Relaxed structures: InSn2Sb

Films of InSn2Sb with (110) faces were cut to different thicknesses. Each has the bulk's composition, and bare surfaces. Indices refer to the conventional cell of the ordered crystal (I-42d). The in-plane lattice was held at the bulk's, and all atoms relaxed.

InSn2Sb (I-42d), relaxed in r2SCAN (VASP):
{"group": "I-42d", "cell": {"a": 6.593, "c": 13.193}, "sites": [["In", "4a", 0, 0, 0], ["Sb", "4b", 0, 0, 0.5], ["Sn", "8d", 0.2429, 0.75, 0.125]]}

The (110) surface of InSn2Sb (I-42d), 4.6 Å film, relaxed in PBEsol (GPAW):
8
Lattice="8.0049 0.0003 0 -2.6675 7.5474 0 0 0 15.388" pbc="T T F"
Sn 1.033 4.685 5.778
Sn 6.465 1.183 6.805
Sb 1.557 7.099 7.24
In -1.048 4.016 7.61
In 2.954 4.016 7.778
Sb -2.445 7.099 8.148
Sn 2.463 1.183 8.583
Sn 5.035 4.685 9.61

The (110) surface of InSn2Sb (I-42d), 4.6 Å film, relaxed in r2SCAN (VASP):
8
Lattice="8.0777 -0.0026 0 -2.6945 7.615 0 0 0 15.388" pbc="T T F"
Sn 1.081 4.663 5.768
Sn 6.547 1.171 6.874
Sb 1.491 7.25 6.992
In -1.045 4.045 7.59
In 2.994 4.044 7.798
Sb -2.548 7.251 8.396
Sn 2.508 1.172 8.514
Sn 5.12 4.662 9.62

The (110) surface of InSn2Sb (I-42d), 7.0 Å film, relaxed in PBEsol (GPAW):
12
Lattice="8.0049 0.0003 0 -2.6675 7.5474 0 0 0 17.7073" pbc="T T F"
Sn 6.455 0.424 6.174
Sb 3.549 0.189 6.376
In -0.968 3.159 6.897
Sn 1.136 5.054 7.245
Sn 5.531 4.891 8.727
Sb 7.706 0.212 8.854
In 2.968 3.562 8.854
Sn 2.569 0.702 8.98
Sn 0.951 4.793 10.462
In 2.037 7.408 10.811
Sb 6.342 4.139 11.331
Sn 7.089 1.32 11.533

The (110) surface of InSn2Sb (I-42d), 7.0 Å film, relaxed in r2SCAN (VASP):
12
Lattice="8.0777 -0.0026 0 -2.6945 7.615 0 0 0 17.7073" pbc="T T F"
Sn 6.628 0.499 6.152
Sb 3.692 0.162 6.315
In -1.072 3.282 6.905
Sn 1.135 5.07 7.136
Sn 5.508 4.876 8.84
Sb 7.854 0.156 8.854
Sn 2.622 0.794 8.867
In 2.902 3.657 8.854
Sn 0.981 4.853 10.571
In 1.931 7.53 10.802
Sb 6.461 4.077 11.392
Sn 7.121 1.197 11.555

The (110) surface of InSn2Sb (I-42d), 9.3 Å film, relaxed in PBEsol (GPAW):
16
Lattice="8.0049 0.0003 0 -2.6675 7.5474 0 0 0 20.0265" pbc="T T F"
Sb 3.749 0.219 6.219
Sn 6.672 0.503 6.151
In -1.041 3.263 6.888
Sn 1.054 5.106 7.059
Sb -0.006 0.152 8.758
Sn 2.754 0.989 8.771
Sn 5.431 4.792 8.82
In 2.735 3.845 8.917
In 4.069 0.071 11.11
Sn 6.764 1.019 11.207
Sb -1.34 3.926 11.269
Sn 1.42 4.763 11.256
Sn 2.388 1.333 12.968
In -2.374 7.036 13.138
Sb 2.416 3.993 13.807
Sn 5.338 4.276 13.875

The (110) surface of InSn2Sb (I-42d), 9.3 Å film, relaxed in r2SCAN (VASP):
16
Lattice="8.0777 -0.0026 0 -2.6945 7.615 0 0 0 20.0265" pbc="T T F"
Sn 6.762 0.547 6.126
Sb 3.827 0.223 6.234
In -1.083 3.345 6.85
Sn 1.09 5.129 6.953
Sb 0 0.112 8.75
Sn 2.764 0.999 8.781
Sn 5.446 4.801 8.841
In 2.729 3.874 8.883
In 4.076 0.066 11.144
Sn 6.793 0.993 11.185
Sn 1.417 4.806 11.246
Sb -1.347 3.919 11.276
Sn 2.438 1.321 13.074
In -2.43 7.152 13.177
Sb 2.48 4.031 13.792
Sn 5.414 4.354 13.901
